Trigonal MnHgSSe from first principles

MnHgSSe was built from CdHgSSe (P3m1; itself made from CdS by substitution) by replacing Cd by Mn.

Structure relaxed by PBEsol in the program Quantum ESPRESSO. Relaxed separately: the machine-learned potential MACE-MPA-0.

Computing times, on virtual CPUs of a shared server
Method | k-points | One run
PBEsol (Quantum ESPRESSO) | 11×11×6 | 1.9 min on 6 CPUs
MACE-MPA-0 | n/a | under 1 s on 1 CPU
One run is the wall time to compute the 4-atom cell from scratch, at fixed geometry with those k-points, plus any analysis of its bands, orbitals and charges, which differs between methods.

The density of states is a broadened average over interpolated bands, and can be 20% or more from the value at the Fermi level itself. The orbitals' densities at the program's own Fermi level add up to more than the PBEsol density of states. Two such values in three are over 10% too low, and some by half. The formation energy's elemental references include antiferromagnetic fcc Mn and the S8 molecule. The spins were started parallel, and another order may lie lower.

Formation energy (eV/atom): PBEsol gives −0.233, MACE-MPA-0 gives −0.314
Spin moment per atom (μB): PBEsol gives 1.24
Volume per atom (Å³): PBEsol gives 24.90, MACE-MPA-0 gives 26.73
Bulk modulus (GPa): MACE-MPA-0 gives 44
Density of states at E_F (states/eV per atom): PBEsol gives 0.08

It has no band gap in PBEsol, and the states at the Fermi level are mainly Mn d and Se p. Local-orbital PBE in the program SIESTA disagrees on the formation energy, giving −0.451 eV/atom.

At 0 K, MACE-MPA-0 finds no imaginary vibration in a supercell of 32 atoms.

data_MnHgSSe
_symmetry_space_group_name_H-M 'P3m1'
_symmetry_Int_Tables_number 156
_cell_length_a 4.144
_cell_length_b 4.144
_cell_length_c 6.699
_cell_angle_alpha 90
_cell_angle_beta 90
_cell_angle_gamma 120
loop_
_atom_site_label
_atom_site_fract_x
_atom_site_fract_y
_atom_site_fract_z
S1 0 0 0.3596
Se1 0.3333 0.6667 0.8896
Mn1 0 0 0.0093
Hg1 0.3333 0.6667 0.4954